Relaxed structures: SrSi2

One point defect at a time was put into SrSi2: Si vacancy; Sr vacancy. The perfect cell has 36 atoms. Its lattice was held, and the atoms relaxed.

SrSi2 (R-3m), relaxed in vdW-DF-C09 (SIESTA):
{"group": "R-3m", "cell": {"a": 3.918, "c": 16.632}, "sites": [["Si", "6c", 0, 0, 0.1959], ["Sr", "3a", 0, 0, 0]]}

A neutral Si vacancy in SrSi2 (R-3m), 36-atom cell, relaxed in PBEsol (Quantum ESPRESSO):
35
Lattice="-1.9447 7.8596 5.5487 7.779 2.2456 -5.5487 -9.7238 -1.1228 -5.5487" pbc="T T T"
Si -0.028 2.204 -8.812
Si -3.904 2.254 -8.803
Si -1.968 1.136 -7.861
Sr -7.767 2.227 -5.547
Sr 3.88 2.242 -5.545
Sr -3.901 2.252 -5.547
Sr -0.019 2.274 -5.542
Sr -5.812 5.612 -5.547
Sr -1.934 5.622 -5.547
Sr 1.937 5.619 -5.544
Si 1.939 3.353 -3.253
Si 3.9 6.75 -3.253
Si -3.868 6.782 -3.264
Si -3.941 -0.009 -3.233
Si -9.689 3.346 -3.23
Si -5.842 3.373 -3.229
Si -1.963 3.418 -3.233
Si -7.743 6.718 -3.23
Si 0.033 6.718 -3.221
Si -7.77 2.195 -2.309
Si -3.894 2.248 -2.299
Si 3.883 2.235 -2.31
Si -0.017 2.399 -2.283
Si -9.593 5.538 -2.271
Si -5.786 5.631 -2.309
Si 1.977 5.595 -2.3
Si 5.84 5.625 -2.31
Si -1.948 5.67 -2.292
Si -0.05 8.957 -2.292
Sr -1.947 3.378 0.004
Sr -7.781 6.723 0.002
Sr -3.924 6.739 0.007
Sr 0.054 6.705 0.03
Si -4.031 6.675 3.265
Sr -1.949 7.862 5.379

A neutral Si vacancy in SrSi2 (R-3m), 36-atom cell, relaxed in vdW-DF-C09 (SIESTA):
35
Lattice="-1.9588 7.9162 5.544 7.8351 2.2618 -5.544 -9.7938 -1.1309 -5.544" pbc="T T T"
Si -0.024 2.229 -8.818
Si -3.926 2.267 -8.808
Si -1.975 1.14 -7.836
Sr -7.828 2.249 -5.543
Sr -3.928 2.268 -5.541
Sr -0.016 2.28 -5.535
Sr 3.912 2.256 -5.541
Sr -5.862 5.655 -5.543
Sr -1.949 5.662 -5.542
Sr 1.956 5.656 -5.538
Si 1.95 3.376 -3.263
Si -3.901 6.822 -3.274
Si 3.927 6.801 -3.263
Si -3.954 -0.009 -3.246
Si -9.768 3.381 -3.243
Si -5.883 3.397 -3.244
Si -1.969 3.428 -3.246
Si -7.812 6.769 -3.243
Si 0.026 6.77 -3.239
Si -7.828 2.221 -2.289
Si -3.921 2.264 -2.283
Si 3.913 2.254 -2.291
Si -0.014 2.352 -2.284
Si -9.718 5.611 -2.275
Si 1.984 5.64 -2.285
Si -5.838 5.668 -2.289
Si -1.962 5.701 -2.276
Si 5.881 5.662 -2.291
Si -0.042 9.027 -2.276
Sr -1.957 3.4 0.003
Sr -7.836 6.773 0.002
Sr -3.942 6.79 0.009
Sr 0.041 6.762 0.026
Si -4.003 6.752 3.26
Sr -1.964 7.919 5.41

A neutral Sr vacancy in SrSi2 (R-3m), 36-atom cell, relaxed in PBEsol (Quantum ESPRESSO):
{"group": "C2/m", "cell": {"a": 15.787, "b": 11.669, "c": 11.322, "beta": 123.23}, "sites": [["Si", "4i", 0.0457, 0.5, 0.2531], ["Si", "4i", 0.0475, 0, 0.7617], ["Si", "4i", 0.2007, 0.5, 0.4892], ["Si", "4i", 0.2021, 0, 0.9931], ["Si", "8j", 0.0488, 0.168, 0.2601], ["Si", "8j", 0.0505, 0.3333, 0.7561], ["Si", "8j", 0.2012, 0.333, 0.9935], ["Si", "8j", 0.2018, 0.1678, 0.4963], ["Sr", "2d", 0, 0.5, 0.5], ["Sr", "4g", 0, 0.3228, 0], ["Sr", "4h", 0, 0.1669, 0.5], ["Sr", "4i", 0.2483, 0.5, 0.2466], ["Sr", "8j", 0.2407, 0.1601, 0.2417]]}

A neutral Sr vacancy in SrSi2 (R-3m), 36-atom cell, relaxed in vdW-DF-C09 (SIESTA):
{"group": "C2/m", "cell": {"a": 15.838, "b": 11.753, "c": 11.316, "beta": 122.91}, "sites": [["Si", "4i", 0.0459, 0.5, 0.2518], ["Si", "4i", 0.0477, 0, 0.7602], ["Si", "4i", 0.2004, 0.5, 0.4903], ["Si", "4i", 0.2012, 0, 0.9939], ["Si", "8j", 0.0488, 0.1676, 0.2585], ["Si", "8j", 0.0507, 0.3333, 0.7549], ["Si", "8j", 0.2011, 0.3331, 0.9946], ["Si", "8j", 0.2015, 0.1678, 0.4974], ["Sr", "2d", 0, 0.5, 0.5], ["Sr", "4g", 0, 0.3233, 0], ["Sr", "4h", 0, 0.1666, 0.5], ["Sr", "4i", 0.2487, 0.5, 0.2469], ["Sr", "8j", 0.2413, 0.1605, 0.2424]]}
